Relaxed structures: TiSi4C5

In TiSi4C5, every Ti atom was replaced by V, Zr, Hf or Ta. Each began in the structure of TiSi4C5, and the atoms and the lattice relaxed within its symmetry.

HfSi4C5 (R3m), held on the lattice of TiSi4C5, relaxed in PBE (VASP):
{"group": "R3m", "cell": {"a": 3.13, "c": 38.948}, "sites": [["C", "3a", 0, 0, 0.0032], ["C", "3a", 0, 0, 0.1298], ["C", "3a", 0, 0, 0.4], ["C", "3a", 0, 0, 0.6069], ["C", "3a", 0, 0, 0.8592], ["Hf", "3a", 0, 0, 0.5509], ["Si", "3a", 0, 0, 0.0817], ["Si", "3a", 0, 0, 0.3517], ["Si", "3a", 0, 0, 0.8118], ["Si", "3a", 0, 0, 0.9548]]}
